Relaxed structures: RbScS2

Films of RbScS2 with (11-20) faces were cut to different thicknesses. Each has the bulk's composition, and bare surfaces. The in-plane lattice was held at the bulk's, and all atoms relaxed.

RbScS2 (R-3m), relaxed in HSE06 (our DFT code):
{"group": "R-3m", "cell": {"a": 3.85, "c": 22.722}, "sites": [["Rb", "3a", 0, 0, 0], ["S", "6c", 0, 0, 0.2276], ["Sc", "3b", 0, 0, 0.5]]}

RbScS2 (R-3m), relaxed in r2SCAN (our DFT code):
{"group": "R-3m", "cell": {"a": 3.85, "c": 22.755}, "sites": [["Rb", "3a", 0, 0, 0], ["S", "6c", 0, 0, 0.2278], ["Sc", "3b", 0, 0, 0.5]]}

RbScS2 (R-3m), relaxed in LDA (our DFT code):
{"group": "R-3m", "cell": {"a": 3.76, "c": 22.18}, "sites": [["Rb", "3a", 0, 0, 0], ["S", "6c", 0, 0, 0.2287], ["Sc", "3b", 0, 0, 0.5]]}

RbScS2 (R-3m), relaxed in r2SCAN+D3(BJ)-ATM (our DFT code):
{"group": "R-3m", "cell": {"a": 3.831, "c": 22.662}, "sites": [["Rb", "3a", 0, 0, 0], ["S", "6c", 0, 0, 0.2281], ["Sc", "3b", 0, 0, 0.5]]}

RbScS2 (R-3m), relaxed in WC (SIESTA):
{"group": "R-3m", "cell": {"a": 3.816, "c": 22.502}, "sites": [["Rb", "3a", 0, 0, 0], ["S", "6c", 0, 0, 0.2282], ["Sc", "3b", 0, 0, 0.5]]}

The (11-20) surface of RbScS2 (R-3m), 5.7 Å film, relaxed in HSE06 (our DFT code):
12
Lattice="7.8936 0.0002 0 -1.8781 6.3987 0 0 0 16.8066" pbc="T T F"
Rb -0.939 3.199 5.959
S 2.166 1.575 6.42
S 3.849 4.824 6.42
Sc 3.947 0 6.828
Rb 0 0 8.403
S 5.082 1.609 8.403
Sc 3.008 3.199 8.403
S 0.934 4.79 8.403
Sc 3.947 0 9.978
S 2.166 1.575 10.387
S 3.849 4.824 10.387
Rb -0.939 3.199 10.847

The (11-20) surface of RbScS2 (R-3m), 5.7 Å film, relaxed in PBEsol (Quantum ESPRESSO):
12
Lattice="7.7997 0.0001 0 -1.8559 6.323 0 0 0 16.8066" pbc="T T F"
Rb -0.928 3.162 6.019
S 2.12 1.572 6.444
S 3.824 4.751 6.444
Sc 3.9 0 6.834
Rb 0 0 8.403
S 5.034 1.585 8.403
Sc 2.972 3.162 8.403
S 0.91 4.738 8.403
Sc 3.9 0 9.973
S 2.12 1.572 10.362
S 3.824 4.751 10.362
Rb -0.928 3.162 10.788

The (11-20) surface of RbScS2 (R-3m), 5.7 Å film, relaxed in r2SCAN (our DFT code):
12
Lattice="7.9041 0.0032 0 -1.8782 6.3991 0 0 0 16.8066" pbc="T T F"
Rb -0.939 3.2 5.973
S 2.161 1.578 6.42
S 3.864 4.824 6.42
Sc 3.952 0.002 6.824
Rb 0 0 8.403
S 5.09 1.61 8.403
Sc 3.013 3.201 8.403
S 0.936 4.792 8.403
Sc 3.952 0.002 9.982
S 2.161 1.578 10.387
S 3.864 4.824 10.387
Rb -0.939 3.2 10.834

The (11-20) surface of RbScS2 (R-3m), 5.7 Å film, relaxed in LDA (our DFT code):
12
Lattice="7.7056 -0.0007 0 -1.8342 6.2489 0 0 0 16.8066" pbc="T T F"
Rb -0.917 3.124 6.099
S 2.076 1.56 6.475
S 3.795 4.688 6.475
Sc 3.853 0 6.84
Rb 0 0 8.403
S 4.98 1.564 8.403
Sc 2.936 3.124 8.403
S 0.891 4.685 8.403
Sc 3.853 0 9.966
S 2.076 1.56 10.331
S 3.795 4.688 10.331
Rb -0.917 3.124 10.708

The (11-20) surface of RbScS2 (R-3m), 5.7 Å film, relaxed in r2SCAN+D3(BJ)-ATM (our DFT code):
12
Lattice="7.871 0.0054 0 -1.8686 6.3661 0 0 0 16.8066" pbc="T T F"
Rb -0.934 3.183 5.979
S 2.144 1.573 6.42
S 3.859 4.799 6.42
Sc 3.936 0.003 6.824
Rb 0 0 8.403
S 5.074 1.606 8.403
Sc 3.001 3.186 8.403
S 0.928 4.766 8.403
Sc 3.936 0.003 9.982
S 2.144 1.573 10.387
S 3.859 4.799 10.387
Rb -0.934 3.183 10.828

The (11-20) surface of RbScS2 (R-3m), 5.7 Å film, relaxed in WC (SIESTA):
12
Lattice="7.8181 -0.0015 0 -1.8615 6.3422 0 0 0 16.8066" pbc="T T F"
Rb -0.931 3.171 6.024
S 2.128 1.575 6.436
S 3.829 4.766 6.436
Sc 3.909 -0.001 6.83
Rb 0 0 8.403
S 5.048 1.594 8.403
Sc 2.978 3.17 8.403
S 0.908 4.747 8.403
Sc 3.909 -0.001 9.977
S 2.128 1.575 10.371
S 3.829 4.766 10.371
Rb -0.931 3.171 10.782

The (11-20) surface of RbScS2 (R-3m), 7.6 Å film, relaxed in HSE06 (our DFT code):
16
Lattice="7.8936 0.0002 0 -1.8781 6.3987 0 0 0 18.7099" pbc="T T F"
Rb -0.939 3.199 5.962
S 2.188 1.547 6.328
S 3.827 4.852 6.328
Sc 3.947 0 7.03
Sc 3.008 3.199 8.055
Rb 0 0 8.168
S 5.023 1.615 8.485
S 0.993 4.784 8.485
S 1.932 1.584 10.225
S 4.084 4.815 10.225
Rb -0.939 3.199 10.542
Sc 3.947 0 10.655
Sc 3.008 3.199 11.679
S 4.767 1.653 12.382
S 1.249 4.746 12.382
Rb 0 0 12.748

The (11-20) surface of RbScS2 (R-3m), 7.6 Å film, relaxed in PBEsol (Quantum ESPRESSO):
16
Lattice="7.7997 0.0001 0 -1.8559 6.323 0 0 0 18.7099" pbc="T T F"
Rb -0.928 3.162 6.053
S 2.141 1.543 6.37
S 3.803 4.781 6.37
Sc 3.9 0 7.036
Sc 2.972 3.162 8.103
Rb 0 0 8.185
S 4.977 1.577 8.51
S 0.967 4.746 8.51
S 1.895 1.584 10.2
S 4.049 4.739 10.2
Rb -0.928 3.162 10.525
Sc 3.9 0 10.607
Sc 2.972 3.162 11.674
S 4.731 1.619 12.339
S 1.213 4.704 12.339
Rb 0 0 12.657

The (11-20) surface of RbScS2 (R-3m), 7.6 Å film, relaxed in r2SCAN (our DFT code):
16
Lattice="7.9041 0.0032 0 -1.8782 6.3991 0 0 0 18.7099" pbc="T T F"
Rb -0.939 3.2 5.982
S 2.183 1.549 6.327
S 3.843 4.853 6.327
Sc 3.952 0.002 7.022
Sc 3.013 3.201 8.051
Rb 0 0 8.175
S 5.033 1.616 8.479
S 0.992 4.786 8.479
S 1.932 1.587 10.231
S 4.094 4.816 10.231
Rb -0.939 3.2 10.535
Sc 3.952 0.002 10.659
Sc 3.013 3.201 11.688
S 4.782 1.653 12.383
S 1.244 4.749 12.383
Rb 0 0 12.728

The (11-20) surface of RbScS2 (R-3m), 7.6 Å film, relaxed in LDA (our DFT code):
16
Lattice="7.7056 -0.0007 0 -1.8342 6.2489 0 0 0 18.7099" pbc="T T F"
Rb -0.917 3.124 6.162
S 2.092 1.532 6.42
S 3.78 4.716 6.42
Sc 3.853 0 7.035
Sc 2.936 3.124 8.143
Rb 0 0 8.209
S 4.925 1.545 8.52
S 0.946 4.703 8.52
S 1.864 1.579 10.19
S 4.008 4.669 10.19
Rb -0.917 3.124 10.501
Sc 3.853 0 10.566
Sc 2.936 3.124 11.675
S 4.697 1.592 12.289
S 1.175 4.657 12.289
Rb 0 0 12.548

The (11-20) surface of RbScS2 (R-3m), 7.6 Å film, relaxed in r2SCAN+D3(BJ)-ATM (our DFT code):
16
Lattice="7.871 0.0054 0 -1.8686 6.3661 0 0 0 18.7099" pbc="T T F"
Rb -0.934 3.183 6.001
S 2.166 1.546 6.334
S 3.836 4.826 6.334
Sc 3.936 0.003 7.02
Sc 3.001 3.186 8.067
Rb 0 0 8.18
S 5.018 1.605 8.486
S 0.984 4.766 8.486
S 1.919 1.583 10.223
S 4.084 4.788 10.223
Rb -0.934 3.183 10.53
Sc 3.936 0.003 10.643
Sc 3.001 3.186 11.689
S 4.77 1.643 12.376
S 1.232 4.729 12.376
Rb 0 0 12.709

The (11-20) surface of RbScS2 (R-3m), 7.6 Å film, relaxed in WC (SIESTA):
16
Lattice="7.8181 -0.0015 0 -1.8615 6.3422 0 0 0 18.7099" pbc="T T F"
Rb -0.931 3.171 6.063
S 2.153 1.547 6.358
S 3.804 4.794 6.358
Sc 3.909 -0.001 7.038
Sc 2.978 3.17 8.093
Rb 0 0 8.176
S 4.99 1.587 8.51
S 0.967 4.754 8.51
S 1.898 1.583 10.2
S 4.059 4.758 10.2
Rb -0.931 3.171 10.534
Sc 3.909 -0.001 10.617
Sc 2.978 3.17 11.672
S 4.734 1.623 12.352
S 1.222 4.718 12.352
Rb 0 0 12.647

The (11-20) surface of RbScS2 (R-3m), 9.5 Å film, relaxed in HSE06 (our DFT code):
20
Lattice="7.8936 0.0002 0 -1.8781 6.3987 0 0 0 20.6132" pbc="T T F"
Rb -0.939 3.199 5.899
S 2.157 1.573 6.375
S 3.858 4.826 6.375
Sc 3.947 0 6.885
Rb 0 0 8.251
Sc 3.008 3.199 8.257
S 5.031 1.543 8.429
S 0.984 4.856 8.429
Sc 3.947 0 10.307
S 2.037 1.737 10.307
Rb -0.939 3.199 10.307
S 3.978 4.662 10.307
S 5.031 1.543 12.185
S 0.984 4.856 12.185
Rb 0 0 12.363
Sc 3.008 3.199 12.357
Sc 3.947 0 13.728
S 2.157 1.573 14.238
S 3.858 4.826 14.238
Rb -0.939 3.199 14.714

The (11-20) surface of RbScS2 (R-3m), 9.5 Å film, relaxed in PBEsol (Quantum ESPRESSO):
20
Lattice="7.7997 0.0001 0 -1.8559 6.323 0 0 0 20.6132" pbc="T T F"
Rb -0.928 3.162 5.995
S 2.11 1.565 6.422
S 3.834 4.758 6.422
Sc 3.9 0 6.906
Rb 0 0 8.288
Sc 2.972 3.162 8.282
S 4.982 1.521 8.453
S 0.962 4.802 8.453
Sc 3.9 0 10.307
S 1.993 1.721 10.307
Rb -0.928 3.162 10.307
S 3.95 4.602 10.307
S 4.982 1.521 12.16
S 0.962 4.802 12.16
Rb 0 0 12.326
Sc 2.972 3.162 12.331
Sc 3.9 0 13.707
S 2.11 1.565 14.192
S 3.834 4.758 14.192
Rb -0.928 3.162 14.618

The (11-20) surface of RbScS2 (R-3m), 9.5 Å film, relaxed in r2SCAN (our DFT code):
20
Lattice="7.9041 0.0032 0 -1.8782 6.3991 0 0 0 20.6132" pbc="T T F"
Rb -0.939 3.2 5.924
S 2.152 1.575 6.375
S 3.874 4.827 6.375
Sc 3.952 0.002 6.876
Rb 0 0 8.265
Sc 3.013 3.201 8.25
S 5.039 1.544 8.425
S 0.986 4.859 8.425
Sc 3.952 0.002 10.307
S 2.035 1.737 10.307
Rb -0.939 3.2 10.307
S 3.991 4.665 10.307
S 5.039 1.544 12.188
S 0.986 4.859 12.188
Rb 0 0 12.348
Sc 3.013 3.201 12.363
Sc 3.952 0.002 13.737
S 2.152 1.575 14.238
S 3.874 4.827 14.238
Rb -0.939 3.2 14.69

The (11-20) surface of RbScS2 (R-3m), 9.5 Å film, relaxed in LDA (our DFT code):
20
Lattice="7.7056 -0.0007 0 -1.8342 6.2489 0 0 0 20.6132" pbc="T T F"
Rb -0.917 3.124 6.113
S 2.064 1.55 6.478
S 3.807 4.698 6.478
Sc 3.853 0 6.928
Rb 0 0 8.327
Sc 2.936 3.124 8.31
S 4.929 1.5 8.473
S 0.943 4.748 8.473
Sc 3.853 0 10.307
S 1.956 1.702 10.307
Rb -0.917 3.124 10.307
S 3.915 4.546 10.307
S 4.929 1.5 12.141
S 0.943 4.748 12.141
Rb 0 0 12.286
Sc 2.936 3.124 12.303
Sc 3.853 0 13.686
S 2.064 1.55 14.135
S 3.807 4.698 14.135
Rb -0.917 3.124 14.5

The (11-20) surface of RbScS2 (R-3m), 9.5 Å film, relaxed in r2SCAN+D3(BJ)-ATM (our DFT code):
20
Lattice="7.871 0.0054 0 -1.8686 6.3661 0 0 0 20.6132" pbc="T T F"
Rb -0.934 3.183 5.948
S 2.133 1.569 6.385
S 3.869 4.803 6.385
Sc 3.936 0.003 6.881
Rb 0 0 8.282
Sc 3.001 3.186 8.259
S 5.023 1.538 8.431
S 0.979 4.833 8.431
Sc 3.936 0.003 10.307
S 2.02 1.729 10.307
Rb -0.934 3.183 10.307
S 3.983 4.642 10.307
S 5.023 1.538 12.182
S 0.979 4.833 12.182
Rb 0 0 12.331
Sc 3.001 3.186 12.354
Sc 3.936 0.003 13.733
S 2.133 1.569 14.228
S 3.869 4.803 14.228
Rb -0.934 3.183 14.666

The (11-20) surface of RbScS2 (R-3m), 9.5 Å film, relaxed in WC (SIESTA):
20
Lattice="7.8181 -0.0015 0 -1.8615 6.3422 0 0 0 20.6132" pbc="T T F"
Rb -0.931 3.171 5.998
S 2.119 1.57 6.409
S 3.838 4.771 6.409
Sc 3.909 -0.001 6.897
Rb 0 0 8.284
Sc 2.978 3.17 8.275
S 4.994 1.527 8.447
S 0.962 4.814 8.447
Sc 3.909 -0.001 10.307
S 1.999 1.722 10.307
Rb -0.931 3.171 10.307
S 3.958 4.618 10.307
S 4.994 1.527 12.166
S 0.962 4.814 12.166
Rb 0 0 12.329
Sc 2.978 3.17 12.338
Sc 3.909 -0.001 13.716
S 2.119 1.57 14.205
S 3.838 4.771 14.205
Rb -0.931 3.171 14.615

The (11-20) surface of RbScS2 (R-3m), 11.4 Å film, relaxed in HSE06 (our DFT code):
24
Lattice="7.8936 0.0002 0 -1.8781 6.3987 0 0 0 22.5165" pbc="T T F"
Rb -0.939 3.199 5.905
S 2.174 1.564 6.344
S 3.841 4.835 6.344
Sc 3.947 0 6.945
Rb 0 0 8.164
Sc 3.008 3.199 8.165
S 5.041 1.566 8.447
S 0.975 4.833 8.447
S 2.016 1.729 10.234
S 4 4.67 10.234
Rb -0.939 3.199 10.385
Sc 3.947 0 10.464
Rb 0 0 12.131
Sc 3.008 3.199 12.052
S 4.939 1.47 12.282
S 1.077 4.929 12.282
S 1.914 1.634 14.069
S 4.102 4.765 14.069
Sc 3.947 0 14.351
Rb -0.939 3.199 14.353
Sc 3.008 3.199 15.571
S 4.78 1.635 16.173
S 1.235 4.764 16.173
Rb 0 0 16.612

The (11-20) surface of RbScS2 (R-3m), 11.4 Å film, relaxed in PBEsol (Quantum ESPRESSO):
24
Lattice="7.7997 0.0001 0 -1.8559 6.323 0 0 0 22.5165" pbc="T T F"
Rb -0.928 3.162 6.014
S 2.125 1.556 6.403
S 3.819 4.768 6.403
Sc 3.9 0 6.977
Rb 0 0 8.218
Sc 2.972 3.162 8.206
S 4.991 1.543 8.483
S 0.953 4.78 8.483
S 1.974 1.709 10.248
S 3.969 4.614 10.248
Rb -0.928 3.162 10.399
Sc 3.9 0 10.469
Sc 2.972 3.162 12.048
Rb 0 0 12.117
S 4.897 1.453 12.269
S 1.046 4.87 12.269
S 1.881 1.618 14.034
S 4.063 4.705 14.034
Sc 3.9 0 14.311
Rb -0.928 3.162 14.299
Sc 2.972 3.162 15.539
S 4.747 1.606 16.114
S 1.197 4.717 16.114
Rb 0 0 16.503

The (11-20) surface of RbScS2 (R-3m), 11.4 Å film, relaxed in r2SCAN (our DFT code):
24
Lattice="7.9041 0.0032 0 -1.8782 6.3991 0 0 0 22.5165" pbc="T T F"
Rb -0.939 3.2 5.927
S 2.167 1.566 6.343
S 3.858 4.836 6.343
Sc 3.952 0.002 6.936
Rb 0 0 8.182
Sc 3.013 3.201 8.156
S 5.05 1.568 8.44
S 0.976 4.834 8.44
S 2.015 1.73 10.236
S 4.011 4.672 10.236
Rb -0.939 3.2 10.388
Sc 3.952 0.002 10.465
Rb 0 0 12.128
Sc 3.013 3.201 12.051
S 4.95 1.473 12.28
S 1.076 4.93 12.28
S 1.915 1.635 14.077
S 4.111 4.768 14.077
Rb -0.939 3.2 14.335
Sc 3.952 0.002 14.361
Sc 3.013 3.201 15.581
S 4.798 1.637 16.173
S 1.228 4.766 16.173
Rb 0 0 16.59

The (11-20) surface of RbScS2 (R-3m), 11.4 Å film, relaxed in LDA (our DFT code):
24
Lattice="7.7056 -0.0007 0 -1.8342 6.2489 0 0 0 22.5165" pbc="T T F"
Rb -0.917 3.124 6.145
S 2.077 1.542 6.474
S 3.795 4.707 6.474
Sc 3.853 0 7.006
Rb 0 0 8.275
Sc 2.936 3.124 8.256
S 4.937 1.519 8.516
S 0.935 4.729 8.516
S 1.939 1.69 10.263
S 3.933 4.558 10.263
Rb -0.917 3.124 10.414
Sc 3.853 0 10.464
Rb 0 0 12.102
Sc 2.936 3.124 12.052
S 4.85 1.434 12.253
S 1.021 4.814 12.253
S 1.852 1.605 14.001
S 4.02 4.643 14.001
Rb -0.917 3.124 14.242
Sc 3.853 0 14.26
Sc 2.936 3.124 15.511
S 4.712 1.582 16.042
S 1.16 4.666 16.042
Rb 0 0 16.372

The (11-20) surface of RbScS2 (R-3m), 11.4 Å film, relaxed in r2SCAN+D3(BJ)-ATM (our DFT code):
24
Lattice="7.871 0.0054 0 -1.8686 6.3661 0 0 0 22.5165" pbc="T T F"
Rb -0.934 3.183 5.957
S 2.149 1.56 6.358
S 3.853 4.811 6.358
Sc 3.936 0.003 6.945
Rb 0 0 8.205
Sc 3.001 3.186 8.174
S 5.034 1.561 8.453
S 0.968 4.81 8.453
S 2.001 1.722 10.24
S 4.002 4.649 10.24
Rb -0.934 3.183 10.398
Sc 3.936 0.003 10.463
Rb 0 0 12.119
Sc 3.001 3.186 12.054
S 4.936 1.466 12.276
S 1.066 4.905 12.276
S 1.903 1.627 14.063
S 4.1 4.744 14.063
Sc 3.936 0.003 14.343
Rb -0.934 3.183 14.312
Sc 3.001 3.186 15.572
S 4.787 1.628 16.158
S 1.215 4.743 16.158
Rb 0 0 16.56

The (11-20) surface of RbScS2 (R-3m), 11.4 Å film, relaxed in WC (SIESTA):
24
Lattice="7.8181 -0.0015 0 -1.8615 6.3422 0 0 0 22.5165" pbc="T T F"
Rb -0.931 3.171 6.016
S 2.135 1.561 6.387
S 3.821 4.78 6.387
Sc 3.909 -0.001 6.971
Rb 0 0 8.207
Sc 2.978 3.17 8.195
S 5.004 1.549 8.478
S 0.953 4.792 8.478
S 1.98 1.712 10.243
S 3.977 4.629 10.243
Rb -0.931 3.171 10.403
Sc 3.909 -0.001 10.472
Sc 2.978 3.17 12.045
Rb 0 0 12.114
S 4.907 1.458 12.274
S 1.049 4.883 12.274
S 1.884 1.621 14.039
S 4.073 4.72 14.039
Sc 3.909 -0.001 14.322
Rb -0.931 3.171 14.309
Sc 2.978 3.17 15.546
S 4.752 1.609 16.129
S 1.205 4.732 16.129
Rb 0 0 16.5
